Relaxed structures: In2V2O3S3

Biaxial strain was applied to In2V2O3S3 in the (001) plane. Positive strain is tensile. Indices refer to the conventional cell of the ordered crystal (C2). The atoms and the rest of the lattice relaxed, so that the only stress is the imposed one.

In2V2O3S3 (C2), -0.8% biaxial strain in the (001) plane, spin-polarized, relaxed in PBE:
{"group": "C2", "cell": {"a": 10.738, "b": 5.714, "c": 6.29, "beta": 118.91}, "sites": [["In", "4c", 0.1557, 0.6478, 0.3256], ["O", "2a", 0, 0.4805, 0], ["O", "4c", 0.2382, 0.0268, 0.8989], ["S", "2b", 0, 0.4645, 0.5], ["S", "4c", 0.1201, 0.077, 0.2695], ["V", "4c", 0.1322, 0.276, 0.9271]]}

In2V2O3S3 (C2), +0.8% biaxial strain in the (001) plane, spin-polarized, relaxed in PBE:
{"group": "C2", "cell": {"a": 10.911, "b": 5.807, "c": 6.251, "beta": 119.64}, "sites": [["In", "4c", 0.1542, 0.6482, 0.3249], ["O", "2a", 0, 0.4734, 0], ["O", "4c", 0.2415, 0.0325, 0.9036], ["S", "2b", 0, 0.4647, 0.5], ["S", "4c", 0.1202, 0.0732, 0.2709], ["V", "4c", 0.1339, 0.2771, 0.9287]]}

In2V2O3S3 (C2), +1.6% biaxial strain in the (001) plane, spin-polarized, relaxed in PBE:
{"group": "C2", "cell": {"a": 10.997, "b": 5.853, "c": 6.231, "beta": 119.97}, "sites": [["In", "4c", 0.1537, 0.6481, 0.3243], ["O", "2a", 0, 0.47, 0], ["O", "4c", 0.2431, 0.0354, 0.9057], ["S", "2b", 0, 0.4647, 0.5], ["S", "4c", 0.1206, 0.0711, 0.2715], ["V", "4c", 0.1348, 0.278, 0.9295]]}

In2V2O3S3 (C2), +1.6% biaxial strain in the (001) plane, other dimensions held, spin-polarized, relaxed in PBE:
{"group": "C2", "cell": {"a": 10.997, "b": 5.853, "c": 6.294, "beta": 119.67}, "sites": [["In", "4c", 0.1531, 0.6469, 0.3242], ["O", "2a", 0, 0.4707, 0], ["O", "4c", 0.2433, 0.0359, 0.9063], ["S", "2b", 0, 0.4631, 0.5], ["S", "4c", 0.1216, 0.0718, 0.2716], ["V", "4c", 0.1353, 0.2785, 0.9314]]}
